Relaxed structures: Mg5In

In Mg5In, one Mg atom in 45 (site 3 of 3) was replaced by Al, Ca or Zn. All runs used one cell of 54 atoms, in which the atoms and the lattice relaxed.

Mg5In (C2/m), relaxed in r2SCAN:
{"group": "C2/m", "cell": {"a": 13.252, "b": 4.49, "c": 4.517, "beta": 90.32}, "sites": [["In", "2d", 0, 0.5, 0.5], ["Mg", "2a", 0, 0, 0], ["Mg", "4i", 0.1641, 0, 0.4997], ["Mg", "4i", 0.1664, 0.5, 0.9999]]}

Mg5In (C2/m), relaxed in PBEsol:
{"group": "C2/m", "cell": {"a": 13.226, "b": 4.481, "c": 4.51, "beta": 90.29}, "sites": [["In", "2d", 0, 0.5, 0.5], ["Mg", "2a", 0, 0, 0], ["Mg", "4i", 0.1643, 0, 0.4995], ["Mg", "4i", 0.1664, 0.5, 0.9999]]}

Mg5In (C2/m), relaxed in r2SCAN+D3(BJ)-ATM:
{"group": "C2/m", "cell": {"a": 13.159, "b": 4.462, "c": 4.491, "beta": 90.36}, "sites": [["In", "2d", 0, 0.5, 0.5], ["Mg", "2a", 0, 0, 0], ["Mg", "4i", 0.1641, 0, 0.4997], ["Mg", "4i", 0.1665, 0.5, 0]]}

Mg5In (C2/m), relaxed in HISS:
{"group": "C2/m", "cell": {"a": 13.275, "b": 4.512, "c": 4.554, "beta": 90.48}, "sites": [["In", "2d", 0, 0.5, 0.5], ["Mg", "2a", 0, 0, 0], ["Mg", "4i", 0.1635, 0, 0.4996], ["Mg", "4i", 0.1662, 0.5, 0.0002]]}

Mg5In (C2/m), relaxed in HSE06:
{"group": "C2/m", "cell": {"a": 13.281, "b": 4.512, "c": 4.552, "beta": 90.43}, "sites": [["In", "2d", 0, 0.5, 0.5], ["Mg", "2a", 0, 0, 0], ["Mg", "4i", 0.1641, 0, 0.4995], ["Mg", "4i", 0.1665, 0.5, 0.0001]]}

Al substituting for Mg (site 3 of 3) in Mg5In (C2/m), 1 in 45, relaxed in r2SCAN:
54
Lattice="6.728 6.6085 4.4824 -6.728 6.6085 4.4824 -6.728 -6.6434 9.0177" pbc="T T T"
Mg -0.001 2.172 2.247
In -2.24 -0.001 2.261
Mg -2.244 -2.214 4.507
Mg -2.263 2.192 4.533
Mg 2.243 2.2 4.49
Mg -4.485 4.379 4.518
Mg -0.003 4.406 4.496
Mg 4.489 4.406 4.496
Mg -6.72 6.603 4.49
Mg -2.25 6.603 4.49
Mg 2.243 6.606 4.485
Mg -4.485 0.027 4.564
Al -4.485 2.218 6.733
Mg 0.017 2.155 6.743
Mg -6.707 4.408 6.739
Mg -2.264 4.408 6.739
In -4.485 6.612 6.731
In -0.002 6.607 6.743
Mg -2.242 8.78 6.73
Mg 2.243 8.766 6.725
Mg -4.485 -2.217 6.756
In -6.72 -0.012 6.751
In -2.251 -0.012 6.751
Mg 2.243 4.445 6.754
Mg -4.485 0.014 8.932
Mg -6.725 -2.222 8.999
Mg -2.246 -2.222 8.999
Mg -8.968 -0.026 8.997
Mg -0.003 -0.026 8.997
Mg -6.702 2.18 8.951
Mg -2.268 2.18 8.951
Mg -4.485 4.36 8.955
Mg 0.002 4.394 8.989
Mg -6.719 6.595 8.978
Mg -2.251 6.595 8.978
Mg 0.021 8.8 9.015
Mg -4.485 -2.184 11.244
In -6.728 -0.021 11.245
In -2.243 -0.021 11.245
Mg -8.965 2.139 11.239
Mg -4.485 2.139 11.245
Mg -0.006 2.139 11.239
Mg -6.711 4.403 11.23
Mg -2.26 4.403 11.23
In -4.485 6.588 11.228
Mg -2.26 8.763 11.225
Mg -8.974 -2.207 11.265
In -11.213 -0.036 11.251
Mg -11.213 2.165 13.496
Mg -6.732 2.166 13.498
Mg -2.239 2.166 13.498
Mg -4.485 4.379 13.493
Mg -4.485 8.779 13.479
Mg -6.725 4.401 15.748

Al substituting for Mg (site 3 of 3) in Mg5In (C2/m), 1 in 45, relaxed in PBEsol:
54
Lattice="6.7126 6.5971 4.4757 -6.7126 6.5971 4.4757 -6.7126 -6.6323 9.0048" pbc="T T T"
Mg -0.001 2.171 2.243
In -2.235 -0.003 2.258
Mg -2.24 -2.211 4.5
Mg -2.258 2.187 4.524
Mg 2.238 2.195 4.483
Mg -4.475 4.373 4.511
Mg -0.004 4.399 4.489
Mg 4.479 4.399 4.489
Mg -6.707 6.593 4.485
Mg -2.243 6.593 4.485
Mg 2.238 6.595 4.478
Mg -4.475 0.023 4.551
Mg -4.475 -2.213 6.748
In -6.703 -0.008 6.742
In -2.247 -0.008 6.742
Al -4.475 2.205 6.723
Mg 0.017 2.154 6.731
Mg -6.691 4.396 6.73
Mg -2.259 4.396 6.73
Mg 2.238 4.433 6.742
In -4.475 6.6 6.72
In -0.002 6.594 6.734
Mg -2.236 8.768 6.719
Mg 2.238 8.754 6.715
Mg -4.475 0.011 8.925
Mg -6.689 2.175 8.941
Mg -2.261 2.175 8.941
Mg -4.475 4.353 8.943
Mg -6.711 -2.218 8.988
Mg -2.239 -2.218 8.988
Mg 0.003 4.386 8.975
Mg -6.704 6.583 8.963
Mg -2.246 6.583 8.963
Mg 0.02 8.784 8.999
Mg -8.955 -2.204 11.249
Mg -4.475 -2.183 11.23
In -11.188 -0.033 11.239
In -6.713 -0.021 11.227
In -2.237 -0.021 11.227
Mg -8.947 2.137 11.223
Mg -4.475 2.139 11.227
Mg -0.003 2.137 11.223
Mg -6.698 4.395 11.215
Mg -2.252 4.395 11.215
In -4.475 6.573 11.207
Mg -2.254 8.751 11.206
Mg -11.188 2.162 13.478
Mg -6.714 2.162 13.477
Mg -2.236 2.162 13.477
Mg -4.475 4.373 13.472
Mg -6.712 6.572 13.459
Mg -2.238 6.572 13.459
Mg -4.475 8.764 13.458
Mg -6.708 4.393 15.724

Al substituting for Mg (site 3 of 3) in Mg5In (C2/m), 1 in 45, relaxed in r2SCAN+D3(BJ)-ATM:
54
Lattice="6.6833 6.5658 4.4642 -6.6833 6.5658 4.4642 -6.6833 -6.5902 8.9661" pbc="T T T"
In -2.224 0 2.249
Mg 0 2.161 2.237
Mg -2.226 -2.197 4.482
Mg -4.456 0.028 4.537
Mg -2.247 2.181 4.509
Mg 2.228 2.19 4.469
Mg -4.456 4.352 4.496
Mg -0.004 4.379 4.476
Mg 4.46 4.379 4.476
Mg -6.675 6.561 4.472
Mg -2.236 6.561 4.472
Mg 2.228 6.563 4.468
Mg -4.456 -2.198 6.718
In -6.676 -0.006 6.715
In -2.236 -0.006 6.715
Mg 0.016 2.147 6.709
Al -4.456 2.204 6.701
Mg -6.661 4.382 6.707
Mg -2.25 4.382 6.707
Mg 2.228 4.418 6.723
In -4.456 6.572 6.702
In -0.003 6.566 6.714
Mg -2.228 8.726 6.702
Mg 2.228 8.711 6.697
Mg -4.456 0.018 8.888
Mg -0.002 -0.018 8.95
Mg -6.658 2.172 8.908
Mg -2.253 2.172 8.908
Mg -4.456 4.336 8.913
Mg -0.002 4.369 8.946
Mg -6.674 6.556 8.937
Mg -2.237 6.556 8.937
Mg -6.68 -2.201 8.95
Mg -2.231 -2.201 8.95
Mg 0.02 8.747 8.973
Mg -8.914 -2.183 11.205
Mg -4.456 -2.16 11.186
In -11.139 -0.027 11.193
In -6.684 -0.013 11.187
In -2.227 -0.013 11.187
Mg -8.906 2.132 11.183
Mg -4.456 2.132 11.19
Mg -0.005 2.132 11.183
Mg -6.666 4.379 11.176
Mg -2.245 4.379 11.176
In -4.456 6.551 11.174
Mg -2.244 8.713 11.174
Mg -11.139 2.162 13.429
Mg -6.687 2.162 13.43
Mg -2.224 2.162 13.43
Mg -4.456 4.359 13.427
Mg -2.225 6.547 13.414
Mg -4.456 8.729 13.415
Mg -6.68 4.383 15.669

Al substituting for Mg (site 3 of 3) in Mg5In (C2/m), 1 in 45, relaxed in HSE06:
54
Lattice="6.7597 6.6345 4.5124 -6.7597 6.6345 4.5124 -6.7597 -6.666 9.073" pbc="T T T"
In -2.25 -0.002 2.274
Mg 0.002 2.181 2.26
Mg -2.254 -2.223 4.534
Mg 2.253 2.21 4.519
Mg -4.506 4.396 4.546
Mg -0.004 4.422 4.526
Mg 4.51 4.422 4.526
Mg -6.752 6.629 4.52
Mg -2.261 6.629 4.52
Mg 2.253 6.632 4.516
Mg -4.506 0.025 4.585
Mg -2.273 2.202 4.558
Mg -4.506 -2.222 6.799
In -6.748 -0.006 6.795
In -2.265 -0.006 6.795
Al -4.506 2.215 6.774
Mg 0.015 2.166 6.784
Mg -6.735 4.423 6.782
Mg -2.278 4.423 6.782
Mg 2.253 4.459 6.797
In -4.506 6.639 6.774
In -0.004 6.633 6.786
Mg -2.255 8.816 6.772
Mg 2.253 8.801 6.768
Mg -4.506 0.014 8.995
Mg -6.735 2.192 9.013
Mg -2.278 2.192 9.012
Mg -4.506 4.376 9.014
Mg 0.001 4.411 9.046
Mg -6.749 6.621 9.035
Mg -2.264 6.621 9.035
Mg -6.756 -2.228 9.056
Mg -2.256 -2.228 9.056
Mg -0.001 -0.022 9.055
Mg 0.02 8.836 9.07
Mg -9.016 -2.211 11.335
Mg -4.506 -2.189 11.318
In -11.266 -0.03 11.322
In -6.761 -0.017 11.317
In -2.252 -0.017 11.317
Mg -9.011 2.151 11.312
Mg -4.506 2.152 11.317
Mg -0.002 2.151 11.312
Mg -6.742 4.422 11.306
Mg -2.271 4.422 11.306
In -4.506 6.617 11.301
Mg -2.268 8.8 11.297
Mg -11.266 2.18 13.582
Mg -6.763 2.179 13.584
Mg -2.25 2.179 13.584
Mg -4.506 4.399 13.58
Mg -2.252 6.613 13.567
Mg -4.506 8.819 13.566
Mg -6.756 4.423 15.847

Ca substituting for Mg (site 3 of 3) in Mg5In (C2/m), 1 in 45, relaxed in r2SCAN:
54
Lattice="6.7728 6.62 4.5155 -6.7728 6.62 4.5155 -6.7728 -6.6672 9.1021" pbc="T T T"
Mg 0.014 2.129 2.252
Mg -4.515 4.471 4.437
Mg -2.271 -2.223 4.55
Mg -2.213 2.198 4.457
Mg 0.022 4.404 4.498
Mg 4.493 4.404 4.498
Mg -0.019 -0.021 4.555
Mg -4.515 -2.139 6.829
In -2.225 -0.055 6.827
Ca -4.515 2.164 6.812
Mg -0.046 2.16 6.801
Mg 2.258 4.408 6.768
Mg -6.847 4.493 6.78
Mg -2.184 4.493 6.78
In -4.515 6.534 6.794
In 0.009 6.602 6.758
In 4.506 6.601 6.758
Mg -2.271 8.749 6.767
Mg 2.258 8.789 6.787
Mg 2.258 6.561 8.968
Mg -0.044 8.818 8.973
Mg -6.772 -2.258 9.108
Mg -9.039 -0.026 9.095
Mg 2.258 2.198 9.063
Mg 0.013 4.397 9.065
Mg -2.238 6.599 9.07
Mg -4.515 8.769 9.056
Mg -4.515 -0.07 9.174
Mg -6.824 2.192 9.153
Mg -2.207 2.192 9.153
Mg -4.515 4.469 9.159
Mg -9.016 -2.212 11.335
Mg -9.051 2.155 11.346
Mg -4.515 2.157 11.319
Mg 0.021 2.155 11.346
In -4.515 6.614 11.347
In -0.032 6.565 11.343
Mg -2.212 8.78 11.317
Mg -4.515 -2.26 11.368
In -6.768 -0.057 11.355
In -2.262 -0.057 11.355
Mg -6.803 4.439 11.366
Mg -2.227 4.439 11.366
Mg -9.005 -0.041 13.585
Mg -4.515 -0.045 13.6
Mg -0.025 -0.041 13.585
Mg -11.288 2.143 13.608
Mg -6.765 2.159 13.602
Mg -2.265 2.159 13.602
Mg -9.032 4.362 13.624
Mg -4.515 4.378 13.599
Mg -6.764 6.594 13.61
Mg -6.787 4.408 15.85
In -4.515 6.595 15.851

Ca substituting for Mg (site 3 of 3) in Mg5In (C2/m), 1 in 45, relaxed in PBEsol:
54
Lattice="6.7595 6.5991 4.5129 -6.7595 6.5991 4.5129 -6.7595 -6.6434 9.0928" pbc="T T T"
Mg 0.01 2.13 2.252
Mg -4.506 4.449 4.444
Mg -2.264 -2.213 4.545
Mg -0.019 -0.018 4.549
Mg -2.215 2.189 4.463
Mg 0.018 4.392 4.497
Mg 4.488 4.392 4.497
Mg -4.506 -2.138 6.822
In -2.222 -0.05 6.82
Ca -4.506 2.153 6.807
Mg -0.04 2.157 6.796
Mg 2.253 4.398 6.766
Mg -6.825 4.47 6.779
Mg -2.188 4.47 6.779
In -4.506 6.524 6.79
In 0.006 6.582 6.752
In 4.5 6.582 6.752
Mg -2.263 8.729 6.765
Mg 2.253 8.763 6.778
Mg 2.253 6.546 8.97
Mg -0.038 8.788 8.976
Mg -6.76 -2.247 9.096
Mg -9.022 -0.025 9.084
Mg -6.806 2.183 9.136
Mg -2.207 2.183 9.136
Mg 2.253 2.192 9.057
Mg -4.506 4.448 9.142
Mg 0.011 4.387 9.058
Mg -2.235 6.581 9.062
Mg -4.506 8.748 9.05
Mg -4.506 -0.066 9.158
Mg -9.002 -2.205 11.328
In -6.756 -0.056 11.345
In -2.256 -0.056 11.345
Mg -9.03 2.15 11.333
Mg 0.017 2.15 11.333
Mg -4.506 2.15 11.312
In -0.031 6.549 11.333
In -4.506 6.592 11.334
Mg -2.213 8.756 11.308
Mg -4.506 -2.249 11.358
Mg -6.787 4.423 11.353
Mg -2.226 4.423 11.353
Mg -8.99 -0.036 13.578
Mg -4.506 -0.043 13.589
Mg -0.022 -0.036 13.578
Mg -11.266 2.143 13.597
Mg -6.752 2.154 13.59
Mg -2.26 2.154 13.59
Mg -9.012 4.352 13.609
Mg -4.506 4.366 13.586
Mg -6.75 6.574 13.597
Mg -6.77 4.394 15.84
In -4.506 6.577 15.842

Ca substituting for Mg (site 3 of 3) in Mg5In (C2/m), 1 in 45, relaxed in r2SCAN+D3(BJ)-ATM:
54
Lattice="6.7323 6.5809 4.4903 -6.7323 6.5809 4.4903 -6.7323 -6.6245 9.0462" pbc="T T T"
Mg 0.015 2.117 2.239
Mg -2.199 2.187 4.431
Mg -4.488 4.444 4.409
Mg -2.258 -2.209 4.523
Mg -0.018 -0.021 4.528
Mg 0.022 4.377 4.472
Mg 4.466 4.377 4.472
Mg 2.244 4.383 6.729
Mg -6.807 4.466 6.741
Mg -2.169 4.466 6.741
In 0.009 6.563 6.72
In 4.479 6.563 6.72
Mg -2.259 8.698 6.729
Mg -4.488 -2.128 6.788
In -2.214 -0.052 6.786
Mg -0.045 2.15 6.762
Ca -4.488 2.16 6.771
In -4.488 6.494 6.754
Mg 2.244 8.738 6.751
Mg 2.244 6.525 8.92
Mg -0.045 8.768 8.922
Mg -8.983 -0.024 9.04
Mg 2.244 2.187 9.01
Mg 0.014 4.372 9.013
Mg -2.226 6.56 9.018
Mg -4.488 8.719 9.004
Mg -6.73 -2.243 9.053
Mg -4.488 -0.065 9.115
Mg -6.782 2.183 9.098
Mg -2.194 2.183 9.098
Mg -4.488 4.444 9.107
Mg -8.961 -2.197 11.265
Mg -4.488 -2.243 11.299
In -6.727 -0.053 11.287
In -2.249 -0.053 11.287
Mg -8.996 2.145 11.279
Mg -4.488 2.147 11.251
Mg 0.02 2.145 11.279
Mg -6.762 4.413 11.3
Mg -2.214 4.413 11.3
In -0.031 6.529 11.276
In -4.488 6.576 11.282
Mg -2.199 8.731 11.252
Mg -8.951 -0.038 13.504
Mg -4.488 -0.04 13.52
Mg -0.025 -0.038 13.504
Mg -11.22 2.133 13.527
Mg -6.724 2.15 13.522
Mg -2.252 2.15 13.522
Mg -8.978 4.337 13.543
Mg -4.488 4.353 13.52
Mg -6.725 6.557 13.53
Mg -6.747 4.384 15.756
In -4.488 6.559 15.757

Ca substituting for Mg (site 3 of 3) in Mg5In (C2/m), 1 in 45, relaxed in HSE06:
54
Lattice="6.8135 6.6335 4.5425 -6.8135 6.6335 4.5425 -6.8135 -6.6882 9.1674" pbc="T T T"
Mg 0.014 2.132 2.267
Mg -2.226 2.205 4.489
Mg 0.025 4.411 4.524
Mg 4.518 4.411 4.524
Mg -4.542 4.479 4.46
Mg -2.285 -2.231 4.582
Mg -0.022 -0.022 4.587
Mg -0.044 2.164 6.846
Mg 2.271 4.419 6.814
Mg -6.895 4.503 6.825
Mg -2.19 4.503 6.825
In -4.542 6.541 6.841
In 0.011 6.617 6.798
In 4.532 6.617 6.798
Mg -2.285 8.766 6.809
Mg 2.271 8.804 6.824
Mg -4.542 -2.153 6.878
In -2.239 -0.061 6.875
Ca -4.542 2.18 6.859
Mg 2.271 6.574 9.032
Mg -0.045 8.838 9.032
Mg 2.271 2.199 9.124
Mg 0.014 4.402 9.125
Mg -2.249 6.612 9.129
Mg -4.542 8.787 9.114
Mg -6.812 -2.273 9.169
Mg -4.542 -0.076 9.231
Mg -9.094 -0.034 9.154
Mg -6.866 2.193 9.213
Mg -2.219 2.193 9.213
Mg -4.542 4.476 9.226
Mg -4.542 -2.273 11.445
Mg -9.072 -2.223 11.413
In -6.807 -0.067 11.43
In -2.278 -0.067 11.43
Mg -9.105 2.151 11.418
Mg -4.542 2.153 11.393
Mg 0.021 2.151 11.418
Mg -6.845 4.442 11.442
Mg -2.24 4.442 11.442
In -4.542 6.624 11.42
In -0.033 6.573 11.418
Mg -2.227 8.797 11.388
Mg -4.542 -0.053 13.689
Mg -9.058 -0.046 13.678
Mg -0.027 -0.046 13.678
Mg -11.356 2.141 13.7
Mg -6.805 2.159 13.692
Mg -2.28 2.159 13.692
Mg -9.086 4.36 13.712
Mg -4.542 4.378 13.687
Mg -6.804 6.6 13.697
Mg -6.827 4.411 15.956
In -4.542 6.602 15.955

Zn substituting for Mg (site 3 of 3) in Mg5In (C2/m), 1 in 45, relaxed in r2SCAN:
54
Lattice="6.7237 6.5952 4.4804 -6.7237 6.5952 4.4804 -6.7237 -6.6346 9.0206" pbc="T T T"
In -2.239 0.002 2.27
Mg -0.004 2.172 2.25
Mg -2.239 -2.209 4.509
Mg 2.241 2.206 4.49
Mg -4.482 4.359 4.53
Mg -0.004 4.401 4.5
Mg 4.486 4.401 4.5
Mg -6.715 6.588 4.493
Mg -2.25 6.588 4.493
Mg 2.241 6.594 4.486
Mg -4.482 0.047 4.607
Mg -2.266 2.185 4.554
In -2.237 -0.02 6.747
Mg 0.023 2.15 6.744
Zn -4.482 2.281 6.728
Mg -6.7 4.398 6.743
Mg -2.265 4.398 6.743
In -4.482 6.602 6.729
Mg 2.241 8.745 6.735
Mg -2.238 8.767 6.731
Mg -4.482 -2.219 6.753
Mg 2.241 4.451 6.768
In -0.003 6.598 6.75
Mg -4.482 0.022 8.892
Mg -6.692 2.163 8.929
Mg -2.272 2.163 8.929
Mg -4.482 4.333 8.94
Mg -6.722 -2.221 8.994
Mg -2.242 -2.221 8.994
Mg -0.002 4.386 8.99
Mg -6.712 6.581 8.978
Mg -2.253 6.581 8.978
Mg 0.025 8.78 9.034
Mg -4.482 -2.173 11.237
In -6.725 -0.03 11.24
In -2.24 -0.03 11.24
Mg -8.954 2.123 11.234
Mg -4.482 2.115 11.234
Mg -0.011 2.123 11.234
Mg -6.702 4.382 11.221
Mg -2.263 4.382 11.221
In -4.482 6.567 11.22
In -0.005 6.575 11.228
Mg -2.264 8.745 11.224
Mg -8.971 -2.209 11.27
In -11.206 -0.045 11.257
Mg -11.206 2.158 13.496
Mg -6.725 2.153 13.498
Mg -2.24 2.153 13.498
Mg -4.482 4.358 13.489
Mg -6.725 6.559 13.472
Mg -2.24 6.559 13.472
Mg -4.482 8.756 13.477
Mg -6.717 4.386 15.751

Zn substituting for Mg (site 3 of 3) in Mg5In (C2/m), 1 in 45, relaxed in PBEsol:
54
Lattice="6.7071 6.5883 4.4716 -6.7071 6.5883 4.4716 -6.7071 -6.625 8.999" pbc="T T T"
Mg -0.003 2.172 2.244
In -2.231 0.001 2.265
Mg -2.234 -2.205 4.498
Mg -2.261 2.182 4.542
Mg 2.236 2.203 4.481
Mg -4.471 4.354 4.52
Mg -0.004 4.395 4.491
Mg 4.476 4.395 4.491
Mg -6.699 6.581 4.483
Mg -2.244 6.581 4.483
Mg 2.236 6.587 4.477
Mg -4.471 0.047 4.592
Mg -4.471 -2.215 6.738
In -2.234 -0.013 6.733
Mg 0.021 2.152 6.728
Zn -4.471 2.267 6.713
Mg -6.68 4.388 6.729
Mg -2.263 4.388 6.729
In -4.471 6.593 6.715
In -0.004 6.589 6.737
Mg 2.236 8.739 6.72
Mg -2.233 8.76 6.716
Mg 2.236 4.443 6.753
Mg -4.471 0.026 8.876
Mg -6.675 2.165 8.912
Mg -2.268 2.165 8.912
Mg -4.471 4.332 8.923
Mg -6.704 -2.216 8.975
Mg -2.239 -2.216 8.975
Mg -0.002 4.383 8.97
Mg -6.695 6.573 8.959
Mg -2.248 6.573 8.959
Mg 0.026 8.771 9.013
Mg -8.949 -2.208 11.244
Mg -4.471 -2.173 11.213
In -11.179 -0.041 11.23
In -6.708 -0.027 11.214
In -2.235 -0.027 11.214
Mg -8.933 2.128 11.208
Mg -4.471 2.12 11.209
Mg -0.01 2.128 11.208
Mg -6.689 4.379 11.2
Mg -2.254 4.379 11.2
In -4.471 6.56 11.197
In -0.001 6.575 11.204
Mg -2.257 8.741 11.2
Mg -6.708 6.555 13.444
Mg -2.234 6.555 13.444
Mg -4.471 8.75 13.447
Mg -11.179 2.158 13.465
Mg -6.709 2.154 13.468
Mg -2.233 2.154 13.468
Mg -4.471 4.357 13.46
Mg -6.701 4.381 15.716

Zn substituting for Mg (site 3 of 3) in Mg5In (C2/m), 1 in 45, relaxed in r2SCAN+D3(BJ)-ATM:
54
Lattice="6.6812 6.5481 4.4521 -6.6812 6.5481 4.4521 -6.6812 -6.5914 8.9697" pbc="T T T"
Mg -0.004 2.157 2.236
In -2.224 0.001 2.256
Mg -2.225 -2.196 4.484
Mg -2.252 2.169 4.525
Mg 2.227 2.19 4.463
Mg -4.454 4.327 4.503
Mg -0.004 4.368 4.472
Mg 4.458 4.368 4.472
Mg -6.673 6.541 4.465
Mg -2.236 6.541 4.465
Mg 2.227 6.547 4.458
Mg -4.454 0.044 4.576
Mg -4.454 -2.206 6.714
In -2.224 -0.019 6.707
Mg 0.023 2.133 6.703
Zn -4.454 2.255 6.689
Mg -6.657 4.364 6.703
Mg -2.251 4.364 6.703
Mg 2.227 4.417 6.726
In -0.003 6.55 6.708
In -4.454 6.554 6.688
Mg -2.223 8.705 6.688
Mg 2.227 8.684 6.692
Mg -4.454 0.019 8.844
Mg -6.681 -2.209 8.942
Mg -2.228 -2.209 8.942
Mg -6.651 2.147 8.878
Mg -2.257 2.147 8.878
Mg -4.454 4.3 8.886
Mg -0.002 4.352 8.936
Mg -6.67 6.532 8.923
Mg -2.239 6.532 8.923
Mg 0.025 8.717 8.977
Mg -8.915 -2.198 11.205
Mg -4.454 -2.162 11.172
In -11.135 -0.048 11.192
In -6.683 -0.033 11.174
In -2.226 -0.033 11.174
Mg -8.898 2.106 11.168
Mg -4.454 2.098 11.169
Mg -0.01 2.106 11.168
Mg -6.661 4.349 11.153
Mg -2.248 4.349 11.153
In -4.454 6.517 11.152
In -0.003 6.529 11.159
Mg -2.25 8.682 11.155
Mg -11.135 2.14 13.417
Mg -6.683 2.136 13.419
Mg -2.225 2.136 13.419
Mg -4.454 4.324 13.408
Mg -6.682 6.51 13.391
Mg -2.226 6.51 13.391
Mg -4.454 8.692 13.396
Mg -6.674 4.35 15.658

Zn substituting for Mg (site 3 of 3) in Mg5In (C2/m), 1 in 45, relaxed in HISS:
54
Lattice="6.7619 6.601 4.5073 -6.7619 6.601 4.5073 -6.7619 -6.6575 9.0999" pbc="T T T"
In -2.251 -0.003 2.284
Mg -0.001 2.164 2.26
Mg -2.254 -2.216 4.548
Mg 2.254 2.199 4.52
Mg -0.004 4.403 4.527
Mg 4.512 4.403 4.527
Mg -6.753 6.592 4.519
Mg -2.263 6.592 4.519
Mg 2.254 6.599 4.513
Mg -4.508 0.033 4.626
Mg -2.273 2.179 4.573
Mg -4.508 4.364 4.556
Mg -4.508 -2.218 6.813
In -6.76 -0.019 6.801
In -2.256 -0.019 6.801
Mg 0.019 2.137 6.792
Zn -4.508 2.231 6.776
Mg -6.738 4.401 6.791
Mg -2.278 4.401 6.791
Mg 2.254 4.452 6.811
In -4.508 6.599 6.772
In -0.003 6.598 6.792
Mg 2.254 8.746 6.775
Mg -2.253 8.765 6.767
Mg -4.508 0.007 8.98
Mg -6.737 2.157 9.011
Mg -2.279 2.157 9.011
Mg -4.508 4.335 9.009
Mg -6.75 6.579 9.037
Mg -2.266 6.579 9.037
Mg -6.763 -2.231 9.07
Mg -2.253 -2.231 9.07
Mg 0 4.385 9.055
Mg 0.019 8.78 9.081
Mg -4.508 -2.185 11.332
In -11.27 -0.055 11.344
In -6.766 -0.043 11.332
In -2.25 -0.043 11.332
Mg -9.008 2.109 11.323
Mg -4.508 2.101 11.321
Mg -0.007 2.109 11.323
Mg -6.743 4.388 11.308
Mg -2.273 4.388 11.308
In -4.508 6.568 11.301
Mg -2.273 8.738 11.299
Mg -9.023 -2.219 11.362
Mg -11.27 2.144 13.602
Mg -6.763 2.139 13.602
Mg -2.253 2.139 13.602
Mg -4.508 4.353 13.589
Mg -6.762 6.557 13.572
Mg -2.254 6.557 13.572
Mg -4.508 8.755 13.572
Mg -6.755 4.382 15.869

Zn substituting for Mg (site 3 of 3) in Mg5In (C2/m), 1 in 45, relaxed in HSE06:
54
Lattice="6.7602 6.6077 4.5079 -6.7602 6.6077 4.5079 -6.7602 -6.6618 9.0974" pbc="T T T"
In -2.249 -0.004 2.284
Mg -0.001 2.172 2.26
Mg -2.253 -2.221 4.546
Mg 2.253 2.204 4.522
Mg -0.004 4.404 4.528
Mg 4.511 4.404 4.528
Mg -6.752 6.599 4.518
Mg -2.262 6.599 4.518
Mg 2.253 6.606 4.513
Mg -4.507 0.033 4.622
Mg -2.272 2.185 4.571
Mg -4.507 4.368 4.553
Mg -4.507 -2.223 6.811
In -6.759 -0.019 6.801
In -2.255 -0.019 6.801
Mg 0.018 2.147 6.791
Zn -4.507 2.245 6.774
Mg -6.736 4.401 6.791
Mg -2.278 4.401 6.791
Mg 2.253 4.45 6.811
In -4.507 6.606 6.772
In -0.004 6.604 6.792
Mg -2.253 8.78 6.768
Mg 2.253 8.762 6.775
Mg -4.507 0.008 8.982
Mg -6.735 2.165 9.012
Mg -2.278 2.165 9.012
Mg -4.507 4.34 9.012
Mg -6.748 6.586 9.039
Mg -2.266 6.586 9.039
Mg -6.759 -2.236 9.069
Mg -2.255 -2.236 9.069
Mg -0.001 4.387 9.054
Mg 0.019 8.793 9.079
Mg -4.507 -2.194 11.332
In -11.267 -0.053 11.341
In -6.764 -0.042 11.33
In -2.25 -0.042 11.33
Mg -9.007 2.12 11.321
Mg -4.507 2.112 11.32
Mg -0.007 2.12 11.321
Mg -6.742 4.388 11.309
Mg -2.271 4.388 11.309
In -4.507 6.576 11.302
Mg -2.271 8.755 11.299
Mg -9.019 -2.225 11.359
Mg -6.762 2.147 13.6
Mg -2.252 2.147 13.6
Mg -11.267 2.152 13.599
Mg -4.507 4.356 13.589
Mg -6.761 6.565 13.571
Mg -2.253 6.565 13.571
Mg -4.507 8.769 13.571
Mg -6.755 4.382 15.866
